Relaxed structures: Li3Tl

Biaxial strain was applied to Li3Tl in the (111) plane. Positive strain is tensile. The atoms and the rest of the lattice relaxed, so that the only stress is the imposed one.

Li3Tl (Fm-3m), relaxed in SCAN (VASP):
{"group": "Fm-3m", "cell": {"a": 6.573}, "sites": [["Li", "4a", 0, 0, 0], ["Li", "8c", 0.25, 0.25, 0.25], ["Tl", "4b", 0, 0, 0.5]]}

Li3Tl (Fm-3m), relaxed in MS1 (VASP):
{"group": "Fm-3m", "cell": {"a": 6.584}, "sites": [["Li", "4a", 0, 0, 0], ["Li", "8c", 0.25, 0.25, 0.25], ["Tl", "4b", 0, 0, 0.5]]}

Li3Tl (Fm-3m), relaxed in rev-vdW-DF2 (CP2K):
{"group": "Fm-3m", "cell": {"a": 6.68}, "sites": [["Li", "4a", 0, 0, 0], ["Li", "8c", 0.25, 0.25, 0.25], ["Tl", "4b", 0, 0, 0.5]]}

Li3Tl (Fm-3m), -0.5% biaxial strain in the (111) plane, relaxed in r2SCAN (our DFT code):
{"group": "R-3m", "cell": {"a": 4.672, "c": 11.523}, "sites": [["Li", "3a", 0, 0, 0], ["Li", "6c", 0, 0, 0.2502], ["Tl", "3b", 0, 0, 0.5]]}

Li3Tl (Fm-3m), -0.5% biaxial strain in the (111) plane, relaxed in PBEsol (our DFT code):
{"group": "R-3m", "cell": {"a": 4.635, "c": 11.429}, "sites": [["Li", "3a", 0, 0, 0], ["Li", "6c", 0, 0, 0.2502], ["Tl", "3b", 0, 0, 0.5]]}

Li3Tl (Fm-3m), -0.5% biaxial strain in the (111) plane, relaxed in SCAN (VASP):
{"group": "R-3m", "cell": {"a": 4.624, "c": 11.403}, "sites": [["Li", "3a", 0, 0, 0], ["Li", "6c", 0, 0, 0.2501], ["Tl", "3b", 0, 0, 0.5]]}

Li3Tl (Fm-3m), -0.5% biaxial strain in the (111) plane, relaxed in MS1 (VASP):
{"group": "R-3m", "cell": {"a": 4.632, "c": 11.425}, "sites": [["Li", "3a", 0, 0, 0], ["Li", "6c", 0, 0, 0.2502], ["Tl", "3b", 0, 0, 0.5]]}

Li3Tl (Fm-3m), -0.5% biaxial strain in the (111) plane, relaxed in HSE06 (our DFT code):
{"group": "R-3m", "cell": {"a": 4.683, "c": 11.543}, "sites": [["Li", "3a", 0, 0, 0], ["Li", "6c", 0, 0, 0.2502], ["Tl", "3b", 0, 0, 0.5]]}

Li3Tl (Fm-3m), -0.5% biaxial strain in the (111) plane, relaxed in HISS (our DFT code):
{"group": "R-3m", "cell": {"a": 4.697, "c": 11.577}, "sites": [["Li", "3a", 0, 0, 0], ["Li", "6c", 0, 0, 0.2502], ["Tl", "3b", 0, 0, 0.5]]}

Li3Tl (Fm-3m), +0.5% biaxial strain in the (111) plane, relaxed in r2SCAN (our DFT code):
{"group": "R-3m", "cell": {"a": 4.719, "c": 11.484}, "sites": [["Li", "3a", 0, 0, 0], ["Li", "6c", 0, 0, 0.2499], ["Tl", "3b", 0, 0, 0.5]]}

Li3Tl (Fm-3m), +0.5% biaxial strain in the (111) plane, relaxed in PBEsol (our DFT code):
{"group": "R-3m", "cell": {"a": 4.682, "c": 11.393}, "sites": [["Li", "3a", 0, 0, 0], ["Li", "6c", 0, 0, 0.2498], ["Tl", "3b", 0, 0, 0.5]]}

Li3Tl (Fm-3m), +0.5% biaxial strain in the (111) plane, relaxed in SCAN (VASP):
{"group": "R-3m", "cell": {"a": 4.671, "c": 11.368}, "sites": [["Li", "3a", 0, 0, 0], ["Li", "6c", 0, 0, 0.25], ["Tl", "3b", 0, 0, 0.5]]}

Li3Tl (Fm-3m), +0.5% biaxial strain in the (111) plane, relaxed in MS1 (VASP):
{"group": "R-3m", "cell": {"a": 4.679, "c": 11.381}, "sites": [["Li", "3a", 0, 0, 0], ["Li", "6c", 0, 0, 0.25], ["Tl", "3b", 0, 0, 0.5]]}

Li3Tl (Fm-3m), +0.5% biaxial strain in the (111) plane, relaxed in HSE06 (our DFT code):
{"group": "R-3m", "cell": {"a": 4.73, "c": 11.512}, "sites": [["Li", "3a", 0, 0, 0], ["Li", "6c", 0, 0, 0.2498], ["Tl", "3b", 0, 0, 0.5]]}

Li3Tl (Fm-3m), +0.5% biaxial strain in the (111) plane, relaxed in HISS (our DFT code):
{"group": "R-3m", "cell": {"a": 4.744, "c": 11.551}, "sites": [["Li", "3a", 0, 0, 0], ["Li", "6c", 0, 0, 0.2499], ["Tl", "3b", 0, 0, 0.5]]}

Li3Tl (Fm-3m), +1% biaxial strain in the (111) plane, relaxed in r2SCAN (our DFT code):
{"group": "R-3m", "cell": {"a": 4.743, "c": 11.467}, "sites": [["Li", "3a", 0, 0, 0], ["Li", "6c", 0, 0, 0.2497], ["Tl", "3b", 0, 0, 0.5]]}

Li3Tl (Fm-3m), +1% biaxial strain in the (111) plane, relaxed in PBEsol (our DFT code):
{"group": "R-3m", "cell": {"a": 4.705, "c": 11.378}, "sites": [["Li", "3a", 0, 0, 0], ["Li", "6c", 0, 0, 0.2497], ["Tl", "3b", 0, 0, 0.5]]}

Li3Tl (Fm-3m), +1% biaxial strain in the (111) plane, relaxed in SCAN (VASP):
{"group": "R-3m", "cell": {"a": 4.694, "c": 11.352}, "sites": [["Li", "3a", 0, 0, 0], ["Li", "6c", 0, 0, 0.2499], ["Tl", "3b", 0, 0, 0.5]]}

Li3Tl (Fm-3m), +1% biaxial strain in the (111) plane, relaxed in MS1 (VASP):
{"group": "R-3m", "cell": {"a": 4.702, "c": 11.367}, "sites": [["Li", "3a", 0, 0, 0], ["Li", "6c", 0, 0, 0.2498], ["Tl", "3b", 0, 0, 0.5]]}

Li3Tl (Fm-3m), +1% biaxial strain in the (111) plane, relaxed in HSE06 (our DFT code):
{"group": "R-3m", "cell": {"a": 4.753, "c": 11.499}, "sites": [["Li", "3a", 0, 0, 0], ["Li", "6c", 0, 0, 0.2497], ["Tl", "3b", 0, 0, 0.5]]}

Li3Tl (Fm-3m), +1% biaxial strain in the (111) plane, relaxed in HISS (our DFT code):
{"group": "R-3m", "cell": {"a": 4.768, "c": 11.54}, "sites": [["Li", "3a", 0, 0, 0], ["Li", "6c", 0, 0, 0.2497], ["Tl", "3b", 0, 0, 0.5]]}

Li3Tl (Fm-3m), +1% biaxial strain in the (111) plane, relaxed in rev-vdW-DF2 (CP2K):
{"group": "R-3m", "cell": {"a": 4.771, "c": 11.541}, "sites": [["Li", "3a", 0, 0, 0], ["Li", "6c", 0, 0, 0.2498], ["Tl", "3b", 0, 0, 0.5]]}

Li3Tl (Fm-3m), +1% biaxial strain in the (111) plane, other dimensions held, relaxed in r2SCAN (our DFT code):
{"group": "R-3m", "cell": {"a": 4.743, "c": 11.502}, "sites": [["Li", "3a", 0, 0, 0], ["Li", "6c", 0, 0, 0.2498], ["Tl", "3b", 0, 0, 0.5]]}

Li3Tl (Fm-3m), +1% biaxial strain in the (111) plane, other dimensions held, relaxed in PBEsol (our DFT code):
{"group": "R-3m", "cell": {"a": 4.705, "c": 11.411}, "sites": [["Li", "3a", 0, 0, 0], ["Li", "6c", 0, 0, 0.2498], ["Tl", "3b", 0, 0, 0.5]]}

Li3Tl (Fm-3m), +1% biaxial strain in the (111) plane, other dimensions held, relaxed in SCAN (VASP):
{"group": "R-3m", "cell": {"a": 4.694, "c": 11.384}, "sites": [["Li", "3a", 0, 0, 0], ["Li", "6c", 0, 0, 0.2499], ["Tl", "3b", 0, 0, 0.5]]}

Li3Tl (Fm-3m), +1% biaxial strain in the (111) plane, other dimensions held, relaxed in MS1 (VASP):
{"group": "R-3m", "cell": {"a": 4.702, "c": 11.404}, "sites": [["Li", "3a", 0, 0, 0], ["Li", "6c", 0, 0, 0.2499], ["Tl", "3b", 0, 0, 0.5]]}

Li3Tl (Fm-3m), +1% biaxial strain in the (111) plane, other dimensions held, relaxed in HSE06 (our DFT code):
{"group": "R-3m", "cell": {"a": 4.753, "c": 11.527}, "sites": [["Li", "3a", 0, 0, 0], ["Li", "6c", 0, 0, 0.2498], ["Tl", "3b", 0, 0, 0.5]]}

Li3Tl (Fm-3m), +1% biaxial strain in the (111) plane, other dimensions held, relaxed in HISS (our DFT code):
{"group": "R-3m", "cell": {"a": 4.768, "c": 11.563}, "sites": [["Li", "3a", 0, 0, 0], ["Li", "6c", 0, 0, 0.2498], ["Tl", "3b", 0, 0, 0.5]]}
